Crystal record: La2Lu2PSbBi2 (P2/m)

This crystal was modelled from La4PSbBi2 (P2/m) by replacing 50% of the La by Y in an ordered pattern, then replacing Y by Lu.

How was it computed?
r2SCAN: meta-GGA DFT, gave the structure
PBEsol: plane-wave DFT, relaxed for itself
r2SCAN+SOC: meta-GGA DFT, relaxed for itself

Computing times, on virtual CPUs of a shared AMD EPYC server
Method | k-points | One run
r2SCAN | 6×9×6 | 83 s on 2 CPUs
PBEsol | 6×9×6 | 1.7 min on 1 CPU
r2SCAN+SOC | 6×9×6 | 80 s on 6 CPUs
HSE06 | 5×7×5 | 55 s on 8 CPUs
One run is the wall time to compute the 8-atom cell from scratch, at fixed geometry with those k-points, plus any analysis of its bands, orbitals and charges, which differs between methods.

The formation energy's elemental references include orthorhombic P. The density of states is a broadened average over interpolated bands, and can be 20% or more from the value at the Fermi level itself.

Where are the atoms?
Monoclinic, P2/m (No. 10), with a = 7.699 Å, b = 4.394 Å, c = 7.721 Å, β = 109.9°
P 1g (1/2, 0, 1/2)
Sb 1f (0, 1/2, 1/2)
Lu 2m (0.254, 0, 0.738)
La 2n (0.267, 1/2, 0.269)
Bi 1a (0, 0, 0), 1e (1/2, 1/2, 0)

What is known of its stability?
At 0 K, r2SCAN finds no imaginary vibration at the zone centre, though the machine-learned potential PET-OMAD-S finds a vibration that is very soft or unstable.

What does the calculation predict?
Formation energy (eV/atom): r2SCAN gives −1.251, PBEsol gives −1.042, r2SCAN+SOC gives −1.246
Volume per atom (Å³): r2SCAN gives 30.71, PBEsol gives 29.41, r2SCAN+SOC gives 30.53
Bulk modulus (GPa): PBEsol gives 63
Density of states within 0.4 eV of E_F (states/eV per atom): r2SCAN gives 0.15, PBEsol gives 0.24, r2SCAN+SOC gives 0.19
Shear modulus (GPa): PBEsol gives 35
Debye temperature from elasticity (K): PBEsol gives 218

It has no band gap in r2SCAN. It has none in HSE06 either. The machine-learned potential PET-OMAD-S disagrees on the shear modulus, giving 15 GPa.